Computed properties of Pd5Au2Cu (I4/mmm)

The starting structure is a calculated one from the Alexandria database (agm005842410).

Method
We optimised the atoms and lattice with plane-wave r2SCAN in our DFT code, keeping the symmetry. We then ran OFR2 (VASP) on the result. For comparison we relaxed it with PBEsol (our DFT code) and the machine-learned potential PET-MAD-S 1.6.

Computing times, on virtual CPUs of a shared AMD EPYC server
Method | k-points | One run
r2SCAN (our DFT code) | 9×9×9 | 59 s on 1 CPU
r2SCAN (VASP) | 9×9×9 | not given
PBEsol (our DFT code) | 9×9×9 | 44 s on 1 CPU
OFR2 (VASP) | 9×9×9 | not given
r2SCAN+SOC (our DFT code) | 9×9×9 | 59 s on 4 CPUs
HSE06 (our DFT code) | 9×9×9 | 46 s on 16 CPUs
HISS (our DFT code) | 9×9×9 | 53 s on 16 CPUs
PET-MAD-S 1.6 | n/a | under 1 s on 1 CPU
One run is the wall time to compute the 8-atom cell from scratch, at fixed geometry with those k-points, plus any analysis of its bands, orbitals and charges, which differs between methods.

OFR2 is an orbital-free form of r2SCAN, made for metals, which takes the density's Laplacian in place of the kinetic energy density. The density of states is a broadened average over interpolated bands, and can be 20% or more from the value at the Fermi level itself.

Structure
data_Pd5Au2Cu
_symmetry_space_group_name_H-M 'I4/mmm'
_symmetry_Int_Tables_number 139
_cell_length_a 5.509
_cell_length_b 5.509
_cell_length_c 8.008
_cell_angle_alpha 90
_cell_angle_beta 90
_cell_angle_gamma 90
loop_
_atom_site_label
_atom_site_fract_x
_atom_site_fract_y
_atom_site_fract_z
Cu1 0 0 0.5
Pd1 0 0 0
Pd2 0.25 0.25 0.25
Au1 0 0.5 0

Properties
Formation energy (eV/atom): r2SCAN gives −0.084, PBEsol gives −0.067, PET-MAD-S 1.6 gives −0.069
Bulk modulus (GPa): PBEsol gives 192, PET-MAD-S 1.6 gives 155
Density of states within 0.4 eV of E_F (states/eV per atom): r2SCAN gives 0.96, PBEsol gives 1.09, OFR2 gives 1.07
Shear modulus (GPa): PBEsol gives 58, PET-MAD-S 1.6 gives 44

The hybrid HISS in our DFT code disagrees on the density of states within 0.4 eV of E_F, giving 0.49 states/eV per atom. The hybrid HSE06 in our DFT code disagrees on the density of states within 0.4 eV of E_F, giving 0.57 states/eV per atom.

Stability
At 0 K, PBEsol finds no imaginary vibration at the zone centre.